Relaxed structures: Nb3Ti5C8

The amount of Sc in Nb3Ti5C8 was varied, by putting it in place of one Ti atom (site 4 of 5) in cells of 48 and 16 atoms. In each cell the atoms and the lattice relaxed.

Nb3Ti5C8 (R3m), relaxed in PBEsol:
{"group": "R3m", "cell": {"a": 3.085, "c": 60.218}, "sites": [["C", "3a", 0, 0, 0.0641], ["C", "3a", 0, 0, 0.1865], ["C", "3a", 0, 0, 0.3135], ["C", "3a", 0, 0, 0.4382], ["C", "3a", 0, 0, 0.5606], ["C", "3a", 0, 0, 0.6878], ["C", "3a", 0, 0, 0.8123], ["C", "3a", 0, 0, 0.937], ["Nb", "3a", 0, 0, 0.2488], ["Nb", "3a", 0, 0, 0.3759], ["Nb", "3a", 0, 0, 0.6254], ["Ti", "3a", 0, 0, 0.0006], ["Ti", "3a", 0, 0, 0.1254], ["Ti", "3a", 0, 0, 0.4993], ["Ti", "3a", 0, 0, 0.7514], ["Ti", "3a", 0, 0, 0.8732]]}

Nb3Ti5C8 (R3m), relaxed in HSE06:
{"group": "R3m", "cell": {"a": 3.088, "c": 60.401}, "sites": [["C", "3a", 0, 0, 0.0639], ["C", "3a", 0, 0, 0.1866], ["C", "3a", 0, 0, 0.3134], ["C", "3a", 0, 0, 0.4381], ["C", "3a", 0, 0, 0.5608], ["C", "3a", 0, 0, 0.6876], ["C", "3a", 0, 0, 0.8124], ["C", "3a", 0, 0, 0.9371], ["Nb", "3a", 0, 0, 0.2489], ["Nb", "3a", 0, 0, 0.3759], ["Nb", "3a", 0, 0, 0.6252], ["Ti", "3a", 0, 0, 0.0007], ["Ti", "3a", 0, 0, 0.1253], ["Ti", "3a", 0, 0, 0.4993], ["Ti", "3a", 0, 0, 0.7513], ["Ti", "3a", 0, 0, 0.8733]]}

Nb3Ti5C8 (R3m), relaxed in HSE12s:
{"group": "R3m", "cell": {"a": 3.083, "c": 60.301}, "sites": [["C", "3a", 0, 0, 0.0629], ["C", "3a", 0, 0, 0.1876], ["C", "3a", 0, 0, 0.3124], ["C", "3a", 0, 0, 0.4392], ["C", "3a", 0, 0, 0.5619], ["C", "3a", 0, 0, 0.6866], ["C", "3a", 0, 0, 0.8134], ["C", "3a", 0, 0, 0.9361], ["Nb", "3a", 0, 0, 0.3748], ["Nb", "3a", 0, 0, 0.6241], ["Nb", "3a", 0, 0, 0.751], ["Ti", "3a", 0, 0, 0.1266], ["Ti", "3a", 0, 0, 0.2487], ["Ti", "3a", 0, 0, 0.5007], ["Ti", "3a", 0, 0, 0.8747], ["Ti", "3a", 0, 0, 0.9993]]}

Sc substituting for Ti (site 4 of 5) in Nb3Ti5C8 (R3m), 6.67% Sc, relaxed in r2SCAN:
48
Lattice="4.6747 -2.6989 0.0002 4.6747 2.699 0.0001 -1.5577 0.8993 20.2915" pbc="T T T"
Ti 0 0 0.033
Ti 3.117 0 0.033
Ti 6.233 0 0.033
C 3.116 -1.799 1.28
C 1.558 0.899 1.28
C 4.675 0.9 1.28
Nb 1.558 -0.9 2.581
Nb 4.675 -0.9 2.58
Nb 3.117 1.799 2.58
C 0.001 0 3.87
C 3.116 0 3.87
C 6.233 0 3.87
Ti 3.118 -1.8 5.143
Ti 1.558 0.902 5.143
Ti 4.673 0.899 5.143
C 1.558 -0.9 6.349
C 4.675 -0.9 6.346
C 3.117 1.799 6.345
Ti 0.001 -0.001 7.61
Ti 3.115 -0.001 7.61
Ti 6.233 0.001 7.61
C 3.16 -1.824 8.823
C 1.558 0.949 8.823
C 4.632 0.875 8.823
Sc 1.558 -0.9 10.107
Ti 4.675 -0.9 10.097
Ti 3.117 1.799 10.097
C -0.038 0.022 11.409
C 3.155 0.022 11.41
C 6.233 -0.044 11.41
Ti 3.116 -1.799 12.595
Ti 1.559 0.899 12.595
Ti 4.676 0.9 12.595
C 1.559 -0.9 13.885
C 4.675 -0.9 13.881
C 3.117 1.799 13.881
Nb 0.001 -0.001 15.167
Nb 3.117 -0.001 15.167
Nb 6.234 0 15.167
C 3.116 -1.799 16.476
C 1.559 0.899 16.475
C 4.676 0.9 16.476
Nb 1.558 -0.9 17.789
Nb 4.675 -0.9 17.787
Nb 3.117 1.799 17.787
C 0 0 19.087
C 3.117 0 19.087
C 6.233 0 19.087

Sc substituting for Ti (site 4 of 5) in Nb3Ti5C8 (R3m), 6.67% Sc, relaxed in PBEsol:
48
Lattice="4.6402 -2.679 0.0003 4.6403 2.6793 0.0001 -1.5458 0.8925 20.1187" pbc="T T T"
Ti 0 0 0.034
Ti 3.094 0 0.034
Ti 6.187 0 0.034
C 3.093 -1.786 1.27
C 1.547 0.893 1.27
C 4.641 0.893 1.27
Nb 1.547 -0.893 2.564
Nb 4.64 -0.893 2.563
Nb 3.094 1.786 2.563
C 0.001 0 3.847
C 3.094 0 3.847
C 6.187 0 3.847
Ti 3.095 -1.787 5.101
Ti 1.547 0.896 5.1
Ti 4.638 0.892 5.1
C 1.547 -0.893 6.3
C 4.64 -0.893 6.298
C 3.094 1.786 6.298
Ti 0.003 -0.002 7.544
Ti 3.091 -0.001 7.544
Ti 6.187 0.003 7.544
C 3.134 -1.809 8.748
C 1.547 0.939 8.748
C 4.601 0.87 8.748
Sc 1.547 -0.893 10.019
Ti 4.641 -0.893 10.012
Ti 3.094 1.786 10.012
C -0.036 0.021 11.304
C 3.13 0.021 11.304
C 6.188 -0.042 11.304
Ti 3.092 -1.785 12.487
Ti 1.547 0.89 12.487
Ti 4.643 0.894 12.487
C 1.548 -0.893 13.754
C 4.641 -0.893 13.751
C 3.094 1.786 13.75
Nb 0.001 -0.001 15.031
Nb 3.095 0 15.031
Nb 6.188 -0.001 15.032
C 3.093 -1.786 16.332
C 1.548 0.892 16.331
C 4.642 0.893 16.332
Nb 1.547 -0.893 17.638
Nb 4.641 -0.893 17.637
Nb 3.094 1.786 17.637
C 0.001 0 18.93
C 3.095 0 18.93
C 6.188 -0.001 18.93

Sc substituting for Ti (site 4 of 5) in Nb3Ti5C8 (R3m), 6.67% Sc, relaxed in HSE06:
48
Lattice="4.6471 -2.683 0 4.6471 2.6829 0 -1.5491 0.8944 20.1804" pbc="T T T"
Ti 0 0 0.031
Ti 3.098 0 0.03
Ti 6.196 0 0.03
C 3.098 -1.789 1.267
C 1.549 0.894 1.267
C 4.648 0.894 1.267
Nb 1.549 -0.894 2.563
Nb 4.647 -0.894 2.562
Nb 3.098 1.789 2.562
C 0.001 0 3.847
C 3.098 0 3.847
C 6.196 0 3.847
Ti 3.1 -1.79 5.11
Ti 1.549 0.897 5.11
Ti 4.645 0.893 5.11
C 1.549 -0.894 6.311
C 4.647 -0.895 6.307
C 3.098 1.789 6.307
Ti 0.001 -0.001 7.566
Ti 3.096 -0.001 7.566
Ti 6.196 0.002 7.566
C 3.143 -1.814 8.774
C 1.549 0.946 8.773
C 4.602 0.869 8.773
Ti 4.647 -0.894 10.042
Ti 3.098 1.789 10.042
Sc 1.549 -0.894 10.052
C -0.04 0.023 11.351
C 3.138 0.023 11.352
C 6.196 -0.046 11.352
Ti 3.097 -1.788 12.531
Ti 1.549 0.893 12.531
Ti 4.648 0.895 12.531
C 1.549 -0.894 13.811
C 4.647 -0.895 13.808
C 3.098 1.789 13.808
Nb 0 0 15.092
Nb 3.098 0 15.093
Nb 6.197 0 15.093
C 3.097 -1.788 16.388
C 1.549 0.894 16.388
C 4.648 0.895 16.388
Nb 1.549 -0.894 17.687
Nb 4.647 -0.895 17.685
Nb 3.098 1.789 17.685
C 0 0 18.984
C 3.098 0 18.984
C 6.196 0 18.984

Sc substituting for Ti (site 4 of 5) in Nb3Ti5C8 (R3m), 6.67% Sc, relaxed in HSE12s:
48
Lattice="4.6393 -2.6785 -0.0003 4.6391 2.6782 -0.0002 -1.5474 0.8934 20.1495" pbc="T T T"
Ti 0 0 0.03
Ti 3.092 0 0.03
Ti 6.185 0 0.03
C 3.093 -1.786 1.263
C 1.546 0.892 1.263
C 4.64 0.893 1.262
Nb 1.546 -0.893 2.558
Nb 4.639 -0.893 2.557
Nb 3.093 1.786 2.557
C 0 0 3.842
C 3.092 0 3.841
C 6.185 0 3.841
Ti 3.095 -1.787 5.1
Ti 1.546 0.895 5.1
Ti 4.637 0.892 5.1
C 1.546 -0.893 6.3
C 4.639 -0.893 6.296
C 3.093 1.786 6.297
Ti 0.001 -0.001 7.554
Ti 3.091 -0.001 7.554
Ti 6.185 0.002 7.554
C 3.138 -1.812 8.759
C 1.546 0.946 8.759
C 4.593 0.866 8.759
Sc 1.546 -0.893 10.038
Ti 4.639 -0.893 10.027
Ti 3.092 1.786 10.027
C -0.042 0.024 11.336
C 3.133 0.024 11.336
C 6.185 -0.047 11.336
Ti 3.091 -1.785 12.513
Ti 1.546 0.892 12.513
Ti 4.639 0.893 12.513
C 1.546 -0.892 13.79
C 4.638 -0.893 13.787
C 3.092 1.786 13.787
Nb -0.001 0 15.072
Nb 3.092 0 15.072
Nb 6.185 0.001 15.072
C 3.091 -1.785 16.364
C 1.546 0.892 16.364
C 4.639 0.893 16.364
Nb 1.546 -0.892 17.659
Nb 4.639 -0.893 17.657
Nb 3.093 1.786 17.657
C -0.001 0 18.955
C 3.092 0 18.955
C 6.185 0 18.955

Sc substituting for Ti (site 4 of 5) in Nb3Ti5C8 (R3m), 20% Sc, relaxed in r2SCAN:
16
Lattice="-3.1333 0 0 1.5667 -2.7135 0 1.5667 0.9045 20.4491" pbc="T T T"
Ti 0 0 0.025
C 0 -1.809 1.281
Nb -1.567 -0.905 2.57
C 0 0 3.849
Ti 0 -1.809 5.14
C -1.567 -0.905 6.31
Ti 0 0 7.616
C 0 -1.809 8.765
Sc -1.567 -0.905 10.178
C 0 0 11.626
Ti 0 -1.809 12.748
C 1.567 -0.905 14.077
Nb 0 0 15.331
C 0 -1.809 16.646
Nb 1.567 -0.905 17.96
C 0 0 19.248

Sc substituting for Ti (site 4 of 5) in Nb3Ti5C8 (R3m), 20% Sc, relaxed in PBEsol:
16
Lattice="-3.1094 0 0 1.5547 -2.6928 0 1.5547 0.8976 20.2676" pbc="T T T"
Ti 0 0 0.029
C 0 -1.795 1.27
Nb -1.555 -0.898 2.554
C 0 0 3.83
Ti 0 -1.795 5.091
C -1.555 -0.898 6.268
Ti 0 0 7.54
C 0 -1.795 8.692
Sc -1.555 -0.898 10.088
C 0 0 11.511
Ti 0 -1.795 12.641
C 1.555 -0.898 13.932
Nb 0 0 15.188
C 0 -1.795 16.492
Nb 1.555 -0.898 17.8
C 0 0 19.082

Sc substituting for Ti (site 4 of 5) in Nb3Ti5C8 (R3m), 20% Sc, relaxed in HSE06:
16
Lattice="-3.1154 0 0 1.5577 -2.698 0 1.5577 0.8993 20.3554" pbc="T T T"
Ti 0 0 0.022
C 0 -1.799 1.269
Nb -1.558 -0.899 2.554
C 0 0 3.826
Ti 0 -1.799 5.114
C -1.558 -0.899 6.271
Ti 0 0 7.581
C 0 -1.799 8.719
Sc -1.558 -0.899 10.131
C 0 0 11.585
Ti 0 -1.799 12.692
C 1.558 -0.899 14.022
Nb 0 0 15.268
C 0 -1.799 16.574
Nb 1.558 -0.899 17.876
C 0 0 19.162

Sc substituting for Ti (site 4 of 5) in Nb3Ti5C8 (R3m), 20% Sc, relaxed in HSE12s:
16
Lattice="-3.11 0 0 1.555 -2.6933 0 1.555 0.8978 20.3368" pbc="T T T"
Ti 0 0 0.023
C 0 -1.796 1.265
Nb -1.555 -0.898 2.55
C 0 0 3.821
Ti 0 -1.796 5.108
C -1.555 -0.898 6.261
Ti 0 0 7.575
C 0 -1.796 8.707
Sc -1.555 -0.898 10.122
C 0 0 11.579
Ti 0 -1.796 12.681
C 1.555 -0.898 14.012
Nb 0 0 15.258
C 0 -1.796 16.561
Nb 1.555 -0.898 17.858
C 0 0 19.145
